Tetragonal SrRhZn from first principles

This crystal was derived from SrPtZn (P4/nmm) by replacing Pt by Rh.

The geometry is from r2SCAN (our DFT code, 500 eV cutoff) under symmetry constraints. Values from PBEsol (our DFT code) follow a separate relaxation.

Computing times, on virtual CPUs of a shared Intel Xeon server
Method | k-points | One run
r2SCAN (our DFT code) | 9×9×6 | 74 s on 1 CPU
PBEsol (our DFT code) | 9×9×6 | 49 s on 1 CPU
rMS-RPBEl (VASP) | 9×9×6 | not given
r2SCAN+rVV10 (our DFT code) | 9×9×6 | 1.9 min on 1 CPU
HSE06 (our DFT code) | 7×7×5 | 81 s on 4 CPUs
sX-LDA (VASP) | 8×8×6 | not given
One run is the wall time to compute the 6-atom cell from scratch, at fixed geometry with those k-points, plus any analysis of its bands, orbitals and charges, which differs between methods. sX-LDA (VASP) takes its exact exchange from every second k-point along each axis.

The plasma energy is the unscreened one, from the bands' slopes on the Fermi surface, which was sampled on a fine grid of its own, and not on the k-mesh. It is not the plasmon's energy, which is shifted by transitions between bands. Among metals that have been measured, Drude fits to optical data mostly come within 10% of such values for simple and noble metals. They are up to about 40% lower for transition metals and their compounds, and lower still for strongly correlated ones. The mean over directions is a root mean square, and can be far from the value in any one direction: here the values in the basal plane and along c differ by a factor of up to 2.1. The resistivity is only the part that phonons cause in a perfect, ordered crystal, by the Boltzmann equation with harmonic phonons and no thermal expansion. In tests, half of 74 compounds measured 1.1 to 2 times r2SCAN's value, or 1.2 to 2.1 times PBEsol's, in part from their defects. A quarter measured more, carbides often several times as much, and a few about a third less than was computed. The mean over directions is the inverse of the mean conductivity, and is near a polycrystal's value.

The crystal is tetragonal (P4/nmm). Its primitive cell in fractional coordinates:
a, b, c = 4.306, 4.306, 7.209 Å; α, β, γ = 90°, 90°, 90°
Zn 0 0 0
Zn 0.5 0.5 0
Sr 0.5 0 0.3323
Sr 0 0.5 0.6677
Rh 0.5 0 0.8113
Rh 0 0.5 0.1887

At 0 K, r2SCAN finds no imaginary vibration in a supercell of 108 atoms.

Property | Method and value
Formation energy (eV/atom) | r2SCAN gives −0.342, PBEsol gives −0.274
Volume per atom (Å³) | r2SCAN gives 22.28, PBEsol gives 21.46
Resistivity from phonons at 300 K (mean over directions), in μΩ cm | r2SCAN gives 17.5, PBEsol gives 16.2
Drude plasma energy (mean over directions), in eV | r2SCAN gives 4.26, PBEsol gives 4.20

It has no band gap in r2SCAN. It has none in HSE06 or sX-LDA either.